Monoclinic Pb2AsF from first principles

This crystal was built from Sn2NF (Pm; itself made from SnO by substitution) by replacing Sn by Pb, then replacing N by As.

We optimised the atoms and lattice with plane-wave rev-vdW-DF2 in VASP, keeping the symmetry.

Computing times, on virtual CPUs of a shared server
Method | k-points | One run
rev-vdW-DF2 (VASP) | 10×10×6 | 3.1 min on 4 CPUs
r2SCAN+rVV10 (VASP) | 10×10×6 | 16 min on 2 CPUs
One run is the wall time to compute the 4-atom cell from scratch, at fixed geometry with those k-points, plus any analysis of its bands, orbitals and charges, which differs between methods.

A machine-learned potential finds that this structure, once disturbed, distorts and gains at least 91 meV per atom. The density of states is a broadened average over interpolated bands, and can be 20% or more from the value at the Fermi level itself. The Fermi velocity is from interpolated bands, which at times puts it 10 to 20% too low.

Formation energy (eV/atom): rev-vdW-DF2 gives −0.727
Volume per atom (Å³): rev-vdW-DF2 gives 25.27
Density of states at E_F (states/eV per atom): rev-vdW-DF2 gives 0.36
Mean Fermi velocity (10⁵ m/s): rev-vdW-DF2 gives 5.0

It has no band gap in rev-vdW-DF2, and the states at the Fermi level are mainly Pb p and As p.

data_Pb2AsF
_symmetry_space_group_name_H-M 'Pm'
_symmetry_Int_Tables_number 6
_cell_length_a 3.879
_cell_length_b 3.909
_cell_length_c 6.796
_cell_angle_alpha 90
_cell_angle_beta 101.14
_cell_angle_gamma 90
loop_
_atom_site_label
_atom_site_fract_x
_atom_site_fract_y
_atom_site_fract_z
As1 0.6652 0 0.1669
F1 0.0146 0.5 0.755
Pb1 0.6198 0 0.755
Pb2 0.2005 0.5 0.3231